Computed properties of In2MnZr2S6 (C2/m)

The starting structure is a calculated one from the Alexandria database (agm004586971).

Structure relaxed by HSE06 in a DFT program. Relaxed separately: r2SCAN and the machine-learned potential SevenNet-0.

Computing times, on virtual CPUs of a shared Intel Xeon server
Method | k-points | One run
HSE06 | 5×5×4 | 2.6 min on 8 CPUs
r2SCAN | 5×5×4 | 2.7 min on 2 CPUs
r2SCAN+rVV10 | 5×5×4 | 45 s on 2 CPUs
HISS | 3×3×2 | 87 s on 2 CPUs
SevenNet-0 | n/a | under 1 s on 1 CPU
PBEsol+DMFT (w2dynamics) | 6×6×4 | not given
One run is the wall time to compute the 11-atom cell from scratch, at fixed geometry with those k-points, plus any analysis of its bands, orbitals and charges, which differs between methods. Semilocal runs correct the energies, forces and stresses of HISS for a coarse k-mesh, and a single run's time leaves them out. DMFT's k-points and times are for primitive cells, which can have fewer atoms, and one run covers its bands and all the iterations of its loop.

The formation energy's elemental references include antiferromagnetic fcc Mn and the S8 molecule. Bulk In2MnZr2S6 was computed with parallel spins. At its relaxed geometry under PBEsol, the lower of two antiparallel starts ends about 15 meV per magnetic atom lower, so the moment, gap and stability given are not the ground state's.

The crystal is monoclinic (C2/m). Its primitive cell in extended XYZ format, in Å:
11
Lattice="3.2076 -5.5787 0.0107 3.2076 5.5787 0.0107 -2.1023 0 7.4971" pbc="T T T"
S 0.06 0 6.083
S 4.253 0 1.436
S 1.093 1.924 1.464
S 3.22 -1.924 6.054
S 3.22 1.924 6.054
S 1.093 -1.924 1.464
Mn 0 0 0
Zr 3.208 -1.86 0.011
Zr 3.208 1.86 0.011
In 2.156 -3.754 3.759
In 2.156 3.754 3.759

Property | HSE06 | r2SCAN | SevenNet-0
Band gap (eV) | 1.11 | 0.56 | n/a
Formation energy (eV/atom) | −1.254 | −1.299 | −1.022
Spin moment per atom (μB) | 0.45 | 0.45 | n/a
Volume per atom (Å³) | 24.41 | 24.14 | 24.36

PBEsol in a DFT program disagrees on the band gap, giving 0.00 eV. The hybrid HISS in a DFT program disagrees on the band gap, giving 1.40 eV. Dynamical mean-field theory (PBEsol+DMFT in w2dynamics; U = 6 eV and J = 0.76 eV on Mn d; a static U of 3 eV on S p) describes the paramagnet at 600 K. Such results depend on U and J, and a gap is typically 0.6 eV off. The paramagnet is an insulator, whose states are 17% Mn d just below the gap and 1% just above. It has a gap of about 1.0 eV and unscreened d moments of up to 4.7 μB.

At 0 K, PBEsol in a DFT program finds no imaginary vibration at the zone centre, though SevenNet-0 finds it unstable, with imaginary vibration at the zone centre (down to 29i cm⁻¹).